Relaxed structures: ZrRuP

One point defect at a time was put into ZrRuP: P vacancy (next to 6 Ru and 3 Zr); Zr vacancy. The perfect cell has 27 atoms. Its lattice was held, and the atoms relaxed.

ZrRuP (P31m), relaxed in r2SCAN (VASP):
{"group": "P31m", "cell": {"a": 6.449, "c": 3.806}, "sites": [["P", "1a", 0, 0, 0.9995], ["P", "2b", "1/3", "2/3", 0.5006], ["Ru", "3c", 0, 0.7551, 0.4994], ["Zr", "3c", 0, 0.4161, 0.0004]]}

ZrRuP (P31m), relaxed in PBEsol (Quantum ESPRESSO):
{"group": "P31m", "cell": {"a": 6.409, "c": 3.77}, "sites": [["P", "1a", 0, 0, 0.0004], ["P", "2b", "1/3", "2/3", 0.4995], ["Ru", "3c", 0, 0.7559, 0.5004], ["Zr", "3c", 0, 0.4157, 0.9998]]}

A neutral P vacancy (next to 6 Ru and 3 Zr) in ZrRuP (P31m), 27-atom cell, relaxed in r2SCAN (VASP):
{"group": "R3m", "cell": {"a": 11.169, "c": 11.417}, "sites": [["P", "3a", 0, 0, 0.349], ["P", "3a", 0, 0, 0.665], ["P", "18c", 0.0002, 0.3373, 0.499], ["Ru", "9b", 0.081, 0.1621, 0.1786], ["Ru", "9b", 0.0833, 0.1665, 0.5117], ["Ru", "9b", 0.0858, 0.1715, 0.8093], ["Zr", "9b", 0.1914, 0.3827, 0.3314], ["Zr", "9b", 0.1921, 0.3842, 0.0042], ["Zr", "9b", 0.2189, 0.4377, 0.6621]]}

A neutral P vacancy (next to 6 Ru and 3 Zr) in ZrRuP (P31m), 27-atom cell, relaxed in PBEsol (Quantum ESPRESSO):
{"group": "R3m", "cell": {"a": 11.1, "c": 11.309}, "sites": [["P", "3a", 0, 0, 0.3476], ["P", "3a", 0, 0, 0.6648], ["P", "18c", 0.0002, 0.3371, 0.4991], ["Ru", "9b", 0.0808, 0.1617, 0.178], ["Ru", "9b", 0.0832, 0.1665, 0.5108], ["Ru", "9b", 0.0854, 0.1709, 0.8109], ["Zr", "9b", 0.1914, 0.3829, 0.3314], ["Zr", "9b", 0.1923, 0.3846, 0.0039], ["Zr", "9b", 0.2177, 0.4353, 0.6625]]}

A neutral Zr vacancy in ZrRuP (P31m), 27-atom cell, relaxed in r2SCAN (VASP):
26
Lattice="3.8057 -5.5847 -3.2243 3.8057 5.5847 -3.2243 3.8057 0 6.4487" pbc="T T T"
P 7.584 0 -6.062
P 5.73 -1.787 -3.232
P 5.73 1.787 -3.232
Ru 5.612 0 -1.569
Ru 9.758 0 -1.535
Zr 3.795 -2.419 -1.365
Zr 7.628 -2.304 -1.385
Zr 7.628 2.304 -1.385
Zr 3.795 2.419 -1.365
P 3.812 0 -0.094
P 7.624 0 -0.077
P 5.707 -3.767 -0.037
P 5.707 3.767 -0.037
Ru 1.967 -1.368 0.74
Ru 1.967 1.368 0.74
Ru 5.766 -1.378 0.799
Ru 9.43 -1.372 0.791
Ru 5.766 1.378 0.799
Ru 9.43 1.372 0.791
Zr 7.605 -3.302 1.92
Zr 7.605 3.302 1.92
Zr 3.827 0 2.618
Zr 7.54 0 2.725
P 5.673 -1.891 3.223
P 5.673 1.891 3.223
Ru 5.576 0 4.853

A neutral Zr vacancy in ZrRuP (P31m), 27-atom cell, relaxed in PBEsol (Quantum ESPRESSO):
26
Lattice="3.7696 -5.5502 -3.2044 3.7696 5.5502 -3.2044 3.7696 0 6.4088" pbc="T T T"
P 7.507 0 -6.038
P 5.681 -1.777 -3.216
P 5.681 1.777 -3.216
Ru 5.576 0 -1.563
Ru 9.638 0 -1.527
Zr 3.765 -2.387 -1.356
Zr 7.554 -2.301 -1.372
Zr 7.554 2.301 -1.372
Zr 3.765 2.387 -1.356
P 3.784 0 -0.078
P 7.55 0 -0.092
P 5.648 -3.752 -0.035
P 5.648 3.752 -0.035
Ru 1.936 -1.356 0.74
Ru 1.936 1.356 0.74
Ru 5.714 -1.368 0.788
Ru 9.336 -1.362 0.786
Ru 5.714 1.368 0.788
Ru 9.336 1.362 0.786
Zr 7.531 -3.282 1.911
Zr 7.531 3.282 1.911
Zr 3.795 0 2.607
Zr 7.473 0 2.698
P 5.624 -1.874 3.207
P 5.624 1.874 3.207
Ru 5.538 0 4.833
